Relaxed structures: PbPS3

Biaxial strain was applied to a sheet of PbPS3 in its plane. Positive strain is tensile. Only the atoms relaxed in the strained cells.

A sheet of PbPS3, +1% biaxial strain in its plane, relaxed in PBE (GPAW):
10
Lattice="3.3931 5.877 0 -6.7862 0 0 0 0 16.4273" pbc="T T F"
S -0.643 2.057 6.504
S 1.933 4.292 6.504
S -1.29 5.405 6.504
P 0 3.918 7.088
Pb -3.393 1.959 7.782
Pb 0 0 8.645
P 0 3.918 9.34
S 1.29 2.431 9.923
S -1.933 3.544 9.923
S 0.643 5.779 9.923

A sheet of PbPS3, +2% biaxial strain in its plane, relaxed in PBE (GPAW):
10
Lattice="3.4267 5.9352 0 -6.8534 0 0 0 0 16.4273" pbc="T T F"
S -0.691 2.111 6.506
S 1.944 4.281 6.506
S -1.252 5.478 6.506
P 0 3.957 7.089
Pb -3.427 1.978 7.843
Pb 0 0 8.584
P 0 3.957 9.338
S 1.252 2.435 9.922
S -1.944 3.633 9.922
S 0.691 5.802 9.922

A sheet of PbPS3, +4% biaxial strain in its plane, relaxed in PBE (GPAW):
10
Lattice="3.4939 6.0516 0 -6.9877 0 0 0 0 16.4273" pbc="T T F"
S -0.865 2.262 6.503
S 1.967 4.172 6.503
S -1.103 5.669 6.503
P 0 4.034 7.091
Pb -3.494 2.017 8.059
Pb 0 0 8.369
P 0 4.034 9.336
S 1.103 2.399 9.924
S -1.967 3.897 9.924
S 0.865 5.807 9.924
